Relaxed structures: CaTiF6

In CaTiF6, every Ti atom was replaced by Zr, Sn or Hf. Each began in the structure of CaTiF6, and the atoms and the lattice relaxed within its symmetry.

CaTiF6 (C2/m), relaxed in PBEsol (our DFT code):
{"group": "C2/m", "cell": {"a": 10.073, "b": 5.817, "c": 5.816, "beta": 125.26}, "sites": [["Ca", "2a", 0, 0, 0], ["F", "4i", 0.2272, 0.5, 0.7338], ["F", "8j", 0.0033, 0.2728, 0.2761], ["Ti", "2d", 0, 0.5, 0.5]]}

CaTiF6 (C2/m), relaxed in LDA (VASP):
{"group": "C2/m", "cell": {"a": 9.922, "b": 5.73, "c": 5.728, "beta": 125.26}, "sites": [["Ca", "2a", 0, 0, 0], ["F", "4i", 0.2291, 0.5, 0.7368], ["F", "8j", 0.0038, 0.2708, 0.2747], ["Ti", "2d", 0, 0.5, 0.5]]}

CaTiF6 (C2/m), relaxed in mBEEF (VASP):
{"group": "C2/m", "cell": {"a": 10.147, "b": 5.86, "c": 5.858, "beta": 125.26}, "sites": [["Ca", "2a", 0, 0, 0], ["F", "4i", 0.2256, 0.5, 0.7168], ["F", "8j", 0.0044, 0.2744, 0.7299], ["Ti", "2d", 0, 0.5, 0.5]]}

CaZrF6 (C2/m), relaxed in PBEsol (our DFT code):
{"group": "C2/m", "cell": {"a": 10.423, "b": 6.018, "c": 6.017, "beta": 125.26}, "sites": [["Ca", "2a", 0, 0, 0], ["F", "4i", 0.2361, 0.5, 0.7403], ["F", "8j", 0.0021, 0.2639, 0.2659], ["Zr", "2d", 0, 0.5, 0.5]]}

CaZrF6 (C2/m), relaxed in r2SCAN (our DFT code):
{"group": "C2/m", "cell": {"a": 10.451, "b": 6.034, "c": 6.034, "beta": 125.26}, "sites": [["Ca", "2a", 0, 0, 0], ["F", "4i", 0.2361, 0.5, 0.7327], ["F", "8j", 0.0017, 0.2639, 0.7378], ["Zr", "2d", 0, 0.5, 0.5]]}

CaZrF6 (C2/m), relaxed in mBEEF (VASP):
{"group": "C2/m", "cell": {"a": 10.506, "b": 6.067, "c": 6.066, "beta": 125.26}, "sites": [["Ca", "2a", 0, 0, 0], ["F", "4i", 0.2347, 0.5, 0.7309], ["F", "8j", 0.0019, 0.2653, 0.7367], ["Zr", "2d", 0, 0.5, 0.5]]}

CaZrF6 (C2/m), relaxed in HSE06 (our DFT code):
{"group": "C2/m", "cell": {"a": 10.468, "b": 6.044, "c": 6.044, "beta": 125.26}, "sites": [["Ca", "2a", 0, 0, 0], ["F", "4i", 0.2351, 0.5, 0.7322], ["F", "8j", 0.0015, 0.2649, 0.7366], ["Zr", "2d", 0, 0.5, 0.5]]}

CaSnF6 (C2/m), relaxed in PBEsol (our DFT code):
{"group": "C2/m", "cell": {"a": 10.318, "b": 5.958, "c": 5.957, "beta": 125.26}, "sites": [["Ca", "2a", 0, 0, 0], ["F", "4i", 0.2345, 0.5, 0.7272], ["F", "8j", 0.0036, 0.2655, 0.7381], ["Sn", "2d", 0, 0.5, 0.5]]}

CaSnF6 (C2/m), relaxed in r2SCAN (our DFT code):
{"group": "C2/m", "cell": {"a": 10.317, "b": 5.958, "c": 5.957, "beta": 125.26}, "sites": [["Ca", "2a", 0, 0, 0], ["F", "4i", 0.2336, 0.5, 0.7431], ["F", "8j", 0.0047, 0.2664, 0.2712], ["Sn", "2d", 0, 0.5, 0.5]]}

CaSnF6 (C2/m), relaxed in mBEEF (VASP):
{"group": "C2/m", "cell": {"a": 10.385, "b": 5.999, "c": 5.996, "beta": 125.26}, "sites": [["Ca", "2a", 0, 0, 0], ["F", "4i", 0.2328, 0.5, 0.7227], ["F", "8j", 0.005, 0.2672, 0.7378], ["Sn", "2d", 0, 0.5, 0.5]]}

CaSnF6 (C2/m), relaxed in HSE06 (our DFT code):
{"group": "C2/m", "cell": {"a": 10.346, "b": 5.975, "c": 5.973, "beta": 125.26}, "sites": [["Ca", "2a", 0, 0, 0], ["F", "4i", 0.2327, 0.5, 0.725], ["F", "8j", 0.0039, 0.2672, 0.7366], ["Sn", "2d", 0, 0.5, 0.5]]}

CaHfF6 (C2/m), relaxed in PBEsol (our DFT code):
{"group": "C2/m", "cell": {"a": 10.398, "b": 6.004, "c": 6.003, "beta": 125.26}, "sites": [["Ca", "2a", 0, 0, 0], ["F", "4i", 0.2356, 0.5, 0.7397], ["F", "8j", 0.002, 0.2644, 0.2664], ["Hf", "2d", 0, 0.5, 0.5]]}

CaHfF6 (C2/m), relaxed in LDA (VASP):
{"group": "C2/m", "cell": {"a": 10.22, "b": 5.901, "c": 5.9, "beta": 125.26}, "sites": [["Ca", "2a", 0, 0, 0], ["F", "4i", 0.2368, 0.5, 0.7335], ["F", "8j", 0.0016, 0.2632, 0.7384], ["Hf", "2d", 0, 0.5, 0.5]]}

CaHfF6 (C2/m), relaxed in r2SCAN (our DFT code):
{"group": "C2/m", "cell": {"a": 10.417, "b": 6.015, "c": 6.014, "beta": 125.26}, "sites": [["Ca", "2a", 0, 0, 0], ["F", "4i", 0.2354, 0.5, 0.7319], ["F", "8j", 0.0018, 0.2646, 0.7371], ["Hf", "2d", 0, 0.5, 0.5]]}

CaHfF6 (C2/m), relaxed in mBEEF (VASP):
{"group": "C2/m", "cell": {"a": 10.435, "b": 6.025, "c": 6.025, "beta": 125.26}, "sites": [["Ca", "2a", 0, 0, 0], ["F", "4i", 0.233, 0.5, 0.731], ["F", "8j", 0.001, 0.267, 0.7341], ["Hf", "2d", 0, 0.5, 0.5]]}

CaHfF6 (C2/m), relaxed in HSE06 (our DFT code):
{"group": "C2/m", "cell": {"a": 10.451, "b": 6.034, "c": 6.034, "beta": 125.26}, "sites": [["Ca", "2a", 0, 0, 0], ["F", "4i", 0.2348, 0.5, 0.7324], ["F", "8j", 0.0012, 0.2652, 0.736], ["Hf", "2d", 0, 0.5, 0.5]]}

CaZrF6 (C2/m), held on the lattice of CaTiF6, relaxed in PBEsol (our DFT code):
{"group": "C2/m", "cell": {"a": 10.073, "b": 5.817, "c": 5.816, "beta": 125.26}, "sites": [["Ca", "2a", 0, 0, 0], ["F", "4i", 0.2345, 0.5, 0.8323], ["F", "8j", 0.0514, 0.2595, 0.3171], ["Zr", "2d", 0, 0.5, 0.5]]}

CaZrF6 (C2/m), held on the lattice of CaTiF6, relaxed in r2SCAN (our DFT code):
{"group": "C2/m", "cell": {"a": 10.092, "b": 5.827, "c": 5.826, "beta": 125.26}, "sites": [["Ca", "2a", 0, 0, 0], ["F", "4i", 0.2341, 0.5, 0.632], ["F", "8j", 0.0537, 0.2594, 0.7875], ["Zr", "2d", 0, 0.5, 0.5]]}

CaZrF6 (C2/m), held on the lattice of CaTiF6, relaxed in mBEEF (VASP):
{"group": "C2/m", "cell": {"a": 10.148, "b": 5.86, "c": 5.859, "beta": 125.26}, "sites": [["Ca", "2a", 0, 0, 0], ["F", "4i", 0.2324, 0.5, 0.8358], ["F", "8j", 0.0545, 0.2609, 0.3226], ["Zr", "2d", 0, 0.5, 0.5]]}

CaZrF6 (C2/m), held on the lattice of CaTiF6, relaxed in HSE06 (our DFT code):
{"group": "C2/m", "cell": {"a": 10.109, "b": 5.837, "c": 5.837, "beta": 125.26}, "sites": [["Ca", "2a", 0, 0, 0], ["F", "4i", 0.2337, 0.5, 0.83], ["F", "8j", 0.0502, 0.2605, 0.3165], ["Zr", "2d", 0, 0.5, 0.5]]}
